Relaxed structures: SrCu2O2

The amount of N in SrCu2O2 was varied, by putting it in place of one O atom in cells of 20 and 10 atoms. In each cell the atoms and the lattice relaxed.

SrCu2O2 (I41/amd), relaxed in RPBE (SIESTA):
{"group": "I4_1/amd", "origin": 2, "cell": {"a": 5.619, "c": 9.997}, "sites": [["Cu", "8c", 0, 0, 0], ["O", "8e", 0, 0.25, 0.1265], ["Sr", "4b", 0, 0.25, 0.375]]}

N substituting for O in SrCu2O2 (I41/amd), 12.5% N, spin-polarized, relaxed in PBE (Quantum ESPRESSO):
20
Lattice="2.7835 2.7634 -4.9253 2.7835 2.7634 4.9253 5.5701 -5.5301 0" pbc="T T T"
Cu 8.342 -1.407 -3.684
Cu 2.795 1.404 -3.684
O 5.568 -0.002 -2.475
N 2.783 2.763 -2.492
Cu 1.405 0.015 -1.227
Cu 4.187 0.014 -1.239
Cu 6.95 -0.017 -1.239
Cu 9.732 -0.019 -1.227
O 5.54 -2.767 0.005
O 2.804 0.002 -0.005
O 8.333 -0.006 -0.005
Sr 2.783 2.763 0.022
O 5.597 2.764 0.005
Cu 5.559 -1.376 1.222
Cu 5.578 1.373 1.222
Sr 2.789 0.004 2.464
O 5.568 -0.002 2.461
Sr 8.348 -0.007 2.464
O 2.783 2.763 2.488
Sr 5.568 -0.002 4.921

N substituting for O in SrCu2O2 (I41/amd), 12.5% N, spin-polarized, relaxed in RPBE (SIESTA):
20
Lattice="2.8288 2.7973 -5.0079 2.8288 2.7973 5.0079 5.6601 -5.5973 0" pbc="T T T"
Cu 8.474 -1.428 -3.734
Cu 2.843 1.425 -3.734
O 5.659 -0.001 -2.529
N 2.829 2.797 -2.506
Cu 1.434 0.025 -1.255
Cu 4.249 0.024 -1.27
Cu 7.068 -0.027 -1.27
Cu 9.884 -0.028 -1.255
O 5.619 -2.81 -0.004
O 2.852 0.007 0.002
O 8.466 -0.009 0.002
Sr 2.829 2.797 0.027
O 5.699 2.808 -0.004
Cu 5.646 -1.398 1.243
Cu 5.672 1.396 1.243
Sr 2.843 0.005 2.506
O 5.659 -0.001 2.511
Sr 8.475 -0.008 2.506
O 2.829 2.797 2.52
Sr 5.659 -0.001 5.002

N substituting for O in SrCu2O2 (I41/amd), 25% N, spin-polarized, relaxed in PBE (Quantum ESPRESSO):
10
Lattice="0 -5.5037 0 -5.5982 0 0 -2.7991 2.7518 -4.9433" pbc="T T T"
Sr -5.598 0 -4.92
O -2.799 0 -4.911
Cu -2.799 -1.406 -3.675
Cu -2.799 1.406 -3.675
Sr -5.598 -2.752 -2.457
N -2.799 -2.752 -2.468
O -5.598 0 -2.464
Cu -4.165 0 -1.294
Cu -1.433 0 -1.294
O -2.799 0 -0.031

N substituting for O in SrCu2O2 (I41/amd), 25% N, spin-polarized, relaxed in RPBE (SIESTA):
10
Lattice="0 -5.5458 0 -5.6905 0 0 -2.8453 2.7729 -5.0308" pbc="T T T"
Sr -5.691 0 -5.002
O -2.845 0 -5.009
Cu -2.845 -1.415 -3.732
Cu -2.845 1.415 -3.732
Sr -5.691 -2.773 -2.499
N -2.845 -2.773 -2.487
O -5.691 0 -2.518
Cu -4.222 0 -1.333
Cu -1.469 0 -1.333
O -2.845 0 -0.024
